Computed properties of Ag2LiCl2Br (P3m1)

Ag2LiCl2Br was built from Na2LiCl2Br (P3m1; itself made from NaCl by substitution) by replacing Na by Ag.

PBEsol: plane-wave DFT (VASP), gave the structure
G0W0@PBE: many-body GW (ABINIT), at the PBEsol geometry
PET-OMAD-S: machine-learned potential, relaxed for itself

Computing times, on virtual CPUs of a shared server
Method | k-points | One run
PBEsol (VASP) | 7×7×3 | not given
rSCAN (Quantum ESPRESSO) | 7×7×3 | 3.3 min on 2 CPUs
HSE06@PBE (GPAW) | 4×4×2 | not given
G0W0@PBE (ABINIT) | 3×3×1 | not given
PET-OMAD-S | n/a | under 1 s on 1 CPU
One run is the wall time to compute the 6-atom cell from scratch, at fixed geometry with those k-points, plus any analysis of its bands, orbitals and charges, which differs between methods.

The G0W0@PBE k-mesh misses a band edge, which was reached by a step of 0.24 eV along the PBEsol bands. The formation energy's elemental references include the Br2 molecule.

The crystal is trigonal (P3m1). Its primitive cell in JSON:
{"lattice_angstrom": [[3.8466, 0.0, 0.0], [-1.9233, 3.3312, 0.0], [0.0, 0.0, 9.4024]], "species": ["Li", "Ag", "Ag", "Cl", "Cl", "Br"], "fractional": [[0.3333, 0.6667, 0.6519], [0.0, 0.0, 0.0032], [0.6667, 0.3333, 0.3391], [0.3333, 0.6667, 0.1744], [0.0, 0.0, 0.5101], [0.6667, 0.3333, 0.8214]]}

Property | PBEsol | G0W0@PBE | PET-OMAD-S
Band gap (eV) | 1.61 | 3.28 | n/a
Formation energy (eV/atom) | −0.848 | n/a | −0.844
Volume per atom (Å³) | 20.08 | n/a | 20.06
Mean static permittivity | 13.6 | n/a | n/a
Bulk modulus (GPa) | 44 | n/a | 42

In PBEsol the gap is indirect; the valence edge is mainly Ag d and Cl p; the conduction edge is mainly Ag s and Cl s. Local-orbital PBE in the program SIESTA disagrees on the volume per atom, giving 21.85 Å³.

At 0 K, PBEsol finds no imaginary vibration at the zone centre.